Crystal record: NbMnP (Pnma)

The starting structure is Materials Project mp-20335.

VASP relaxed the atoms and the lattice in PBE, with PBE PAW potentials (P, Mn_pv, Nb_pv), a 520 eV cutoff, Gaussian smearing of 0.1 eV and 4×8×4 k-points along the computed cell's own vectors. The spins are collinear and spin–orbit coupling is left out, so no moment has an orbital part. An atom's moment is the part within a sphere round it, so the atoms' moments needn't add up to the cell's. In a test, such moments on V to Ni lay typically 0.2 to 0.4 μB from measured ordered moments. In a test, a search of spin orders like the one below ended with antiparallel spins for three in four known antiferromagnets, and with parallel ones for seven in eight ferromagnets.

Computing times, on virtual CPUs of a shared Intel Xeon server
Method | k-points | Work | Runs | Total CPU time
PBE (VASP) | 4×8×4 | 1 cell of 12 atoms, relaxed | 9 | 4.7 h
A total includes any relaxation, mostly from another method's geometry, and further runs for band edges, spin states, other properties or references, whose cells and meshes can differ.

The PBE formation energy is against the pure elements, each relaxed by the same method, and has no fitted corrections. In a test on known compounds, such values lay typically 0.05 eV per atom from measured enthalpies, and over 0.18 in one case of ten. It doesn't show whether the crystal is stable against other compounds.

Property | Method and value
Net spin moment of the 12-atom cell | PBE gives 4.27 μB
Formation energy | PBE gives −0.819 eV/atom
Volume | PBE gives 13.24 Å³ per atom

In PBE the state given has parallel spins, and no gap or one of under 0.1 eV. Its spins started with sizes of 4 μB on Mn. The crystal was first relaxed from a start with parallel spins, and two other patterns of signs were then tried at that geometry. The first state is the one given. The nearest other had antiparallel spins that cancel, and lay 4 meV per atom of Mn above it. So small a difference leaves the true order open. The relaxation kept the symmetry of the atoms and their starting spins. Any distortions of under 0.02 Å were then averaged out.

The crystal is orthorhombic, Pnma (No. 62), with a = 6.180 Å, b = 3.588 Å, c = 7.165 Å. These and the sites are of the conventional cell, and the computed one has 12 atoms.

Element | Site | Position | Spin moment in PBE (μB)
P | 4c | 0.2277, 3/4, 0.3726 | −0.03
Mn | 4c | 0.1397, 1/4, 0.5579 | 1.17
Nb | 4c | 0.0280, 1/4, 0.1743 | −0.09

The measured lattice constant b is 3.5325 Å at 9 K (quoted by Kotegawa et al., 2023), while PBE gives 3.588 Å. The measured lattice constant a is 6.1661 Å at 9 K (quoted by Kotegawa et al., 2023), while PBE gives 6.180 Å. The measured lattice constant c is 7.2199 Å at 9 K (quoted by Kotegawa et al., 2023), while PBE gives 7.165 Å. The measured ordered moment of Mn is 1.2 μB (quoted by Kotegawa et al., 2023; it includes the orbital moment), while PBE gives 1.17 μB. The measured magnetic order is antiferromagnetic (quoted by Kotegawa et al., 2023).